Relaxed structures: BaAl2O4

The amount of Fe in BaAl2O4 was varied, by putting it in place of one Al atom in cells of 42 and 14 atoms. In each cell the atoms and the lattice relaxed.

BaAl2O4 (P6322), relaxed in PBEsol (GPAW):
{"group": "P6_322", "cell": {"a": 5.205, "c": 8.92}, "sites": [["Al", "4f", "1/3", "2/3", 0.0533], ["Ba", "2b", 0, 0, 0.25], ["O", "2c", "1/3", "2/3", 0.25], ["O", "6g", 0, 0.3468, 0.5]]}

Fe substituting for Al in BaAl2O4 (P6322), 8.33% Fe, spin-polarized, relaxed in HSE06 (VASP):
{"group": "P3", "cell": {"a": 9.053, "c": 8.913}, "sites": [["Al", "1a", 0, 0, 0.0554], ["Al", "1a", 0, 0, 0.4457], ["Al", "1b", "1/3", "2/3", 0.4534], ["Al", "1c", "2/3", "1/3", 0.0532], ["Al", "1c", "2/3", "1/3", 0.4432], ["Al", "3d", 0.3319, 0.326, 0.9447], ["Al", "3d", 0.3328, 0.3309, 0.5544], ["Ba", "3d", 0.0002, 0.3333, 0.2498], ["Ba", "3d", 0.3334, 0.0002, 0.7494], ["Fe", "1b", "1/3", "2/3", 0.0496], ["O", "1a", 0, 0, 0.2506], ["O", "1b", "1/3", "2/3", 0.2571], ["O", "1c", "2/3", "1/3", 0.2481], ["O", "3d", 0.0966, 0.8817, 0.4993], ["O", "3d", 0.1189, 0.5714, 0.507], ["O", "3d", 0.2102, 0.7722, 0.9963], ["O", "3d", 0.2152, 0.113, 0.0019], ["O", "3d", 0.3322, 0.3227, 0.7496], ["O", "3d", 0.4517, 0.237, 0.4961], ["O", "3d", 0.5463, 0.4277, 0.9994]]}

Fe substituting for Al in BaAl2O4 (P6322), 8.33% Fe, spin-polarized, relaxed in PBEsol (GPAW):
{"group": "P3", "cell": {"a": 9.041, "c": 8.936}, "sites": [["Al", "1a", 0, 0, 0.4533], ["Al", "1b", "1/3", "2/3", 0.0528], ["Al", "1b", "1/3", "2/3", 0.4449], ["Al", "1c", "2/3", "1/3", 0.0538], ["Al", "1c", "2/3", "1/3", 0.4462], ["Al", "3d", 0.3354, 0.3349, 0.5534], ["Al", "3d", 0.3398, 0.3387, 0.9459], ["Ba", "3d", 0.0001, 0.3332, 0.7494], ["Ba", "3d", 0.0002, 0.3314, 0.2492], ["Fe", "1a", 0, 0, 0.0479], ["O", "1a", 0, 0, 0.2559], ["O", "1b", "1/3", "2/3", 0.2488], ["O", "1c", "2/3", "1/3", 0.25], ["O", "3d", 0.1007, 0.8834, 0.505], ["O", "3d", 0.1159, 0.5648, 0.4976], ["O", "3d", 0.2158, 0.7665, 0.9996], ["O", "3d", 0.2315, 0.1207, 0.9987], ["O", "3d", 0.3403, 0.3395, 0.7498], ["O", "3d", 0.4492, 0.2316, 0.4994], ["O", "3d", 0.556, 0.4403, 0.0007]]}

Fe substituting for Al in BaAl2O4 (P6322), 8.33% Fe, spin-polarized, relaxed in r2SCAN (VASP):
{"group": "P3", "cell": {"a": 9.041, "c": 8.915}, "sites": [["Al", "1a", 0, 0, 0.0547], ["Al", "1a", 0, 0, 0.4453], ["Al", "1b", "1/3", "2/3", 0.4535], ["Al", "1c", "2/3", "1/3", 0.0534], ["Al", "1c", "2/3", "1/3", 0.4436], ["Al", "3d", 0.332, 0.3263, 0.9448], ["Al", "3d", 0.3328, 0.3311, 0.5542], ["Ba", "3d", 0.0002, 0.3338, 0.7494], ["Ba", "3d", 0.0012, 0.3346, 0.2495], ["Fe", "1b", "1/3", "2/3", 0.0496], ["O", "1a", 0, 0, 0.25], ["O", "1b", "1/3", "2/3", 0.2572], ["O", "1c", "2/3", "1/3", 0.2484], ["O", "3d", 0.097, 0.8819, 0.4992], ["O", "3d", 0.1185, 0.5707, 0.5061], ["O", "3d", 0.2104, 0.7733, 0.9977], ["O", "3d", 0.2154, 0.1126, 0.0009], ["O", "3d", 0.3324, 0.3251, 0.7497], ["O", "3d", 0.4515, 0.2364, 0.4969], ["O", "3d", 0.5466, 0.4283, 0.9995]]}

Fe substituting for Al in BaAl2O4 (P6322), 25% Fe, spin-polarized, relaxed in HSE06 (VASP):
14
Lattice="5.2597 0 0 -2.6299 4.5551 0 0 0 8.9544" pbc="T T T"
Fe 0 3.037 0.443
Ba 0 0 2.228
O 0 3.037 2.285
Al 0 3.037 4.032
O 1.885 0 4.496
O -0.943 1.632 4.496
O 1.688 2.923 4.496
Al 2.63 1.518 4.967
Ba 0 0 6.704
O 2.63 1.518 6.708
Al 2.63 1.518 8.442
O 3.485 0.072 8.938
O 0.95 1.5 8.938
O 3.455 2.982 8.938

Fe substituting for Al in BaAl2O4 (P6322), 25% Fe, spin-polarized, relaxed in PBEsol (GPAW):
14
Lattice="5.249 0 0 -2.6245 4.5457 0 0 0 8.961" pbc="T T T"
Fe 0 3.03 0.427
Ba 0 0 2.216
O 0 3.03 2.278
Al 0 3.03 4.041
O 1.837 0 4.497
O -0.919 1.591 4.497
O 1.706 2.955 4.497
Al 2.624 1.515 4.96
Ba 0 0 6.708
O 2.624 1.515 6.716
Al 2.624 1.515 8.464
O 3.519 0.073 8.955
O 0.928 1.462 8.955
O 3.427 3.011 8.955

Fe substituting for Al in BaAl2O4 (P6322), 25% Fe, spin-polarized, relaxed in r2SCAN (VASP):
14
Lattice="5.2503 0 0 -2.6252 4.5469 0 0 0 8.9541" pbc="T T T"
Fe 0 3.031 0.439
Ba 0 0 2.222
O 0 3.031 2.284
Al 0 3.031 4.033
O 1.876 0 4.496
O -0.938 1.624 4.496
O 1.687 2.922 4.496
Al 2.625 1.516 4.965
Ba 0 0 6.701
O 2.625 1.516 6.709
Al 2.625 1.516 8.444
O 3.489 0.074 8.941
O 0.945 1.489 8.941
O 3.442 2.984 8.941
